Relaxed structures: Co2GaAl

In Co2GaAl, every Co atom was replaced by Ni or Ru. Each began in the structure of Co2GaAl, and the atoms and the lattice relaxed within its symmetry.

Co2GaAl (Fm-3m), relaxed in SOGGA (VASP):
{"group": "Fm-3m", "cell": {"a": 5.648}, "sites": [["Al", "4b", 0, 0, 0.5], ["Co", "8c", 0.25, 0.25, 0.25], ["Ga", "4a", 0, 0, 0]]}

Co2GaAl (Fm-3m), relaxed in LDA (GPAW):
{"group": "Fm-3m", "cell": {"a": 5.625}, "sites": [["Al", "4b", 0, 0, 0.5], ["Co", "8c", 0.25, 0.25, 0.25], ["Ga", "4a", 0, 0, 0]]}

Co2GaAl (Fm-3m), relaxed in SCAN (VASP):
{"group": "Fm-3m", "cell": {"a": 5.636}, "sites": [["Al", "4b", 0, 0, 0.5], ["Co", "8c", 0.25, 0.25, 0.25], ["Ga", "4a", 0, 0, 0]]}

Ni2GaAl (Fm-3m), relaxed in SOGGA (VASP):
{"group": "Fm-3m", "cell": {"a": 5.718}, "sites": [["Al", "4b", 0, 0, 0.5], ["Ga", "4a", 0, 0, 0], ["Ni", "8c", 0.25, 0.25, 0.25]]}

Ni2GaAl (Fm-3m), relaxed in SCAN (VASP):
{"group": "Fm-3m", "cell": {"a": 5.707}, "sites": [["Al", "4b", 0, 0, 0.5], ["Ga", "4a", 0, 0, 0], ["Ni", "8c", 0.25, 0.25, 0.25]]}

Ru2GaAl (Fm-3m), relaxed in r2SCAN (VASP):
{"group": "Fm-3m", "cell": {"a": 5.982}, "sites": [["Al", "4b", 0, 0, 0.5], ["Ga", "4a", 0, 0, 0], ["Ru", "8c", 0.25, 0.25, 0.25]]}

Ru2GaAl (Fm-3m), relaxed in PBEsol (VASP):
{"group": "Fm-3m", "cell": {"a": 5.966}, "sites": [["Al", "4b", 0, 0, 0.5], ["Ga", "4a", 0, 0, 0], ["Ru", "8c", 0.25, 0.25, 0.25]]}

Ru2GaAl (Fm-3m), relaxed in SOGGA (VASP):
{"group": "Fm-3m", "cell": {"a": 5.951}, "sites": [["Al", "4b", 0, 0, 0.5], ["Ga", "4a", 0, 0, 0], ["Ru", "8c", 0.25, 0.25, 0.25]]}

Ru2GaAl (Fm-3m), relaxed in LDA (GPAW):
{"group": "Fm-3m", "cell": {"a": 5.927}, "sites": [["Al", "4b", 0, 0, 0.5], ["Ga", "4a", 0, 0, 0], ["Ru", "8c", 0.25, 0.25, 0.25]]}

Ru2GaAl (Fm-3m), relaxed in SCAN (VASP):
{"group": "Fm-3m", "cell": {"a": 5.945}, "sites": [["Al", "4b", 0, 0, 0.5], ["Ga", "4a", 0, 0, 0], ["Ru", "8c", 0.25, 0.25, 0.25]]}

Ru2GaAl (Fm-3m), held on the lattice of Co2GaAl, relaxed in r2SCAN (VASP):
{"group": "Fm-3m", "cell": {"a": 5.662}, "sites": [["Al", "4b", 0, 0, 0.5], ["Ga", "4a", 0, 0, 0], ["Ru", "8c", 0.25, 0.25, 0.25]]}

Ru2GaAl (Fm-3m), held on the lattice of Co2GaAl, relaxed in PBEsol (VASP):
{"group": "Fm-3m", "cell": {"a": 5.659}, "sites": [["Al", "4b", 0, 0, 0.5], ["Ga", "4a", 0, 0, 0], ["Ru", "8c", 0.25, 0.25, 0.25]]}

Ru2GaAl (Fm-3m), held on the lattice of Co2GaAl, relaxed in SOGGA (VASP):
{"group": "Fm-3m", "cell": {"a": 5.648}, "sites": [["Al", "4b", 0, 0, 0.5], ["Ga", "4a", 0, 0, 0], ["Ru", "8c", 0.25, 0.25, 0.25]]}

Ru2GaAl (Fm-3m), held on the lattice of Co2GaAl, relaxed in LDA (GPAW):
{"group": "Fm-3m", "cell": {"a": 5.625}, "sites": [["Al", "4b", 0, 0, 0.5], ["Ga", "4a", 0, 0, 0], ["Ru", "8c", 0.25, 0.25, 0.25]]}

Ru2GaAl (Fm-3m), held on the lattice of Co2GaAl, relaxed in SCAN (VASP):
{"group": "Fm-3m", "cell": {"a": 5.636}, "sites": [["Al", "4b", 0, 0, 0.5], ["Ga", "4a", 0, 0, 0], ["Ru", "8c", 0.25, 0.25, 0.25]]}
